Computed properties of Fe4Pd4Pt5 (I4/m)

Fe4Pd4Pt5 was built from Fe4Pd4Ni5 (I4/m) by replacing Ni by Pt.

Quantum ESPRESSO relaxed the cell in PBEsol, with GBRV 1.5 ultrasoft PBEsol pseudopotentials, cutoffs of 45 Ry for the orbitals and 360 Ry for the density, and Gaussian smearing of 0.1 eV. That geometry also served for r2SCAN (VASP). A copy was also relaxed with the machine-learned potential PET-OMat-S.

Computing times, on virtual CPUs of a shared Intel Xeon server
Method | k-points | One run
PBEsol (Quantum ESPRESSO) | 9×9×9 | 14 min on 16 CPUs
r2SCAN (VASP) | 9×9×9 | not given
PET-OMat-S | n/a | under 1 s on 1 CPU
PBEsol+DMFT (w2dynamics) | 10×10×10 | not given
One run is the wall time to compute the 13-atom cell from scratch, at fixed geometry with those k-points, plus any analysis of its bands, orbitals and charges, which differs between methods. DMFT's k-points and times are for primitive cells, which can have fewer atoms, and one run covers its bands and all the iterations of its loop.

The density of states is a broadened average over interpolated bands, and can be 20% or more from the value at the Fermi level itself. The spins were started parallel, and another order may lie lower.

data_Fe4Pd4Pt5
_symmetry_space_group_name_H-M 'I4/m'
_symmetry_Int_Tables_number 87
_cell_length_a 9.71
_cell_length_b 9.71
_cell_length_c 3.861
_cell_angle_alpha 90
_cell_angle_beta 90
_cell_angle_gamma 90
loop_
_atom_site_label
_atom_site_fract_x
_atom_site_fract_y
_atom_site_fract_z
Fe1 0.1468 0.233 0
Pt1 0 0 0
Pt2 0.3076 0.4468 0
Pd1 0.3818 0.0851 0

Property | Method and value
Formation energy (eV/atom) | PBEsol gives −0.159, PET-OMat-S gives −0.177
Spin moment per atom (μB) | PBEsol gives 1.19, r2SCAN gives 1.28
Volume per atom (Å³) | PBEsol gives 14.00, PET-OMat-S gives 14.63
Bulk modulus (GPa) | PET-OMat-S gives 185
Density of states within 0.4 eV of E_F (states/eV per atom) | PBEsol gives 0.85, r2SCAN gives 0.64

It has no band gap in PBEsol, and the states at the Fermi level are mainly Fe d and Pt d. The force field EAM disagrees on the bulk modulus, giving 236 GPa. Dynamical mean-field theory (PBEsol+DMFT in w2dynamics; U = 6.6 eV and J = 0.82 eV on Fe d; U = 5.1 eV and J = 0.7 eV on Pd d) describes the paramagnet at 600 K. Such results depend on U and J. The paramagnet is a bad metal, in which d electrons of Fe scatter too strongly to form quasiparticles, so it has no mass enhancement. It has unscreened d moments of up to 2.8 μB.

At 0 K, PET-OMat-S finds no imaginary vibration in a supercell of 26 atoms.